VPd15Ga2Al2 (P4/mmm)

The starting structure is that of CrNi15Al4 (P4/mmm), with Cr replaced by V, the Al on one of its sites replaced by Ga, and Ni replaced by Pd.

VASP relaxed the atoms and the lattice in PBE, with PBE PAW potentials (Al, V_pv, Ga_d, Pd), a 520 eV cutoff, Gaussian smearing of 0.1 eV and 7×7×2 k-points along the computed cell's own vectors. The spins are collinear and spin–orbit coupling is left out, so no moment has an orbital part. An atom's moment is the part within a sphere round it, so the atoms' moments needn't add up to the cell's.

Computing times, on virtual CPUs of a shared Intel Xeon server
Method | k-points | Work | Runs | Total CPU time
PBE (VASP) | 7×7×2 | 1 cell of 20 atoms, relaxed | 2 | 90 min
A total includes any relaxation, mostly from another method's geometry, and further runs for band edges, spin states, other properties or references, whose cells and meshes can differ.

The PBE formation energy is against the pure elements, each relaxed by the same method, and has no fitted corrections. In a test on known compounds, such values lay typically 0.05 eV per atom from measured enthalpies, and over 0.18 in one case of ten. It doesn't show whether the crystal is stable against other compounds.

The crystal is tetragonal (P4/mmm). Its 20-atom cell in JSON:
{"lattice_angstrom": [[3.9054, 0.0, 0.0], [0.0, 3.9054, 0.0], [0.0, 0.0, 19.5525]], "species": ["Al", "Al", "V", "Ga", "Ga", "Pd", "Pd", "Pd", "Pd", "Pd", "Pd", "Pd", "Pd", "Pd", "Pd", "Pd", "Pd", "Pd", "Pd", "Pd"], "fractional": [[0.0, 0.0, 0.4002], [0.0, 0.0, 0.5998], [0.0, 0.0, 0.0], [0.0, 0.0, 0.2031], [0.0, 0.0, 0.7969], [0.5, 0.5, 0.0], [0.5, 0.5, 0.1982], [0.5, 0.5, 0.4], [0.5, 0.5, 0.6], [0.5, 0.5, 0.8018], [0.5, 0.0, 0.0964], [0.5, 0.0, 0.3006], [0.5, 0.0, 0.5], [0.5, 0.0, 0.6994], [0.5, 0.0, 0.9036], [0.0, 0.5, 0.0964], [0.0, 0.5, 0.3006], [0.0, 0.5, 0.5], [0.0, 0.5, 0.6994], [0.0, 0.5, 0.9036]]}

Spin moments in μB, in the same order of atoms:
PBE: 0.00 0.00 0.00 0.00 0.00 0.00 0.00 0.00 0.00 0.00 0.00 0.00 0.00 0.00 0.00 0.00 0.00 0.00 0.00 0.00

Net spin moment of the 20-atom cell: PBE gives 0.00 μB
Formation energy: PBE gives −0.490 eV/atom
Volume: PBE gives 14.91 Å³ per atom

In PBE the state given has no atom with a moment of 0.1 μB or more, and no gap or one of under 0.1 eV. Its spins started with sizes of 2.5 μB on V. The crystal was relaxed from a start with parallel spins. No antiparallel start was tried, and one might keep its moments. The relaxation kept the symmetry of the atoms and their starting spins. Any distortions of under 0.02 Å were then averaged out.